Relaxed structures: PdNi2

In PdNi2, every Ni atom was replaced by Fe, Co or Pt. Each began in the structure of PdNi2, and the atoms and the lattice relaxed within its symmetry.

PdCo2 (P63/mmc), spin-polarized, relaxed in PBEsol (VASP):
{"group": "P6_3/mmc", "cell": {"a": 4.117, "c": 4.995}, "sites": [["Co", "2a", 0, 0, 0], ["Co", "2c", "1/3", "2/3", 0.25], ["Pd", "2d", "1/3", "2/3", 0.75]]}

PdPt2 (P63/mmc), unstable to distortion according to a learned potential, relaxed in PBEsol (VASP):
{"group": "P6_3/mmc", "cell": {"a": 4.45, "c": 5.293}, "sites": [["Pd", "2d", "1/3", "2/3", 0.75], ["Pt", "2a", 0, 0, 0], ["Pt", "2c", "1/3", "2/3", 0.25]]}

PdPt2 (P63/mmc), held on the lattice of PdNi2, relaxed in PBEsol (VASP):
{"group": "P6_3/mmc", "cell": {"a": 4.129, "c": 4.937}, "sites": [["Pd", "2d", "1/3", "2/3", 0.75], ["Pt", "2a", 0, 0, 0], ["Pt", "2c", "1/3", "2/3", 0.25]]}
